Relaxed structures: Hf2ZrTa3N6

Films of Hf2ZrTa3N6 with (10-10) faces were cut to different thicknesses. Each has the bulk's composition, and bare surfaces. Indices refer to the conventional cell of the ordered crystal (P-62m). On the hexagonal axes of the simpler crystal in which Hf and Zr aren't told apart, (10-10) is of the type {11-20}. The in-plane lattice was held at the bulk's, and all atoms relaxed.

The (10-10) surface of Hf2ZrTa3N6 (P-62m), 4.6 Å film, relaxed in PBE:
12
Lattice="5.2881 0 0 0 5.5771 0 0 0 16.0804" pbc="T T F"
N 1.761 1.346 6.585
Hf 3.255 2.789 6.552
N 1.761 4.231 6.585
Ta 0.311 0 6.662
Ta 2.78 0 8.04
N 4.358 1.375 8.04
Zr 0.766 2.789 8.04
N 4.358 4.202 8.04
Ta 0.311 0 9.418
N 1.761 1.346 9.496
Hf 3.255 2.789 9.529
N 1.761 4.231 9.496

The (10-10) surface of Hf2ZrTa3N6 (P-62m), 9.2 Å film, relaxed in PBE:
24
Lattice="5.2881 0 0 0 5.5771 0 0 0 20.6603" pbc="T T F"
Hf 3.261 2.789 6.504
N 1.771 1.334 6.584
N 1.771 4.243 6.584
Ta 0.26 0 6.664
Ta 2.701 0 8.048
N 4.392 1.346 7.984
Zr 0.824 2.789 7.98
N 4.392 4.231 7.984
Hf 3.487 2.789 9.537
Ta 0.028 0 9.578
N 1.777 1.339 9.593
N 1.777 4.238 9.593
Ta 2.672 0 11.082
N 4.421 1.339 11.067
Hf 0.843 2.789 11.123
N 4.421 4.238 11.067
Ta 0.057 0 12.612
N 1.748 1.346 12.677
Zr 3.468 2.789 12.68
N 1.748 4.231 12.677
Ta 2.904 0 13.996
N 4.415 1.334 14.076
N 4.415 4.243 14.076
Hf 0.617 2.789 14.156

The (10-10) surface of Hf2ZrTa3N6 (P-62m), 13.7 Å film, relaxed in PBE:
36
Lattice="5.2881 0 0 0 5.5771 0 0 0 25.2401" pbc="T T F"
Hf 3.256 2.789 6.497
N 1.769 1.33 6.586
N 1.769 4.247 6.586
Ta 0.253 0 6.661
N 4.388 1.342 7.975
Zr 0.815 2.789 7.969
N 4.388 4.235 7.975
Ta 2.697 0 8.057
Hf 3.501 2.789 9.527
Ta 0.019 0 9.583
N 1.777 1.337 9.589
N 1.777 4.24 9.589
Ta 2.658 0 11.104
N 4.417 1.338 11.076
Hf 0.88 2.789 11.083
N 4.417 4.239 11.076
Ta 0.006 0 12.62
N 1.752 1.342 12.62
Zr 3.538 2.789 12.62
N 1.752 4.235 12.62
Ta 2.658 0 14.136
N 4.417 1.338 14.164
Hf 0.88 2.789 14.158
N 4.417 4.239 14.164
Ta 0.019 0 15.657
N 1.777 1.337 15.652
Hf 3.501 2.789 15.713
N 1.777 4.24 15.652
Ta 2.697 0 17.183
N 4.388 1.342 17.265
Zr 0.815 2.789 17.271
N 4.388 4.235 17.265
Ta 0.253 0 18.579
N 1.769 1.33 18.654
Hf 3.256 2.789 18.743
N 1.769 4.247 18.654
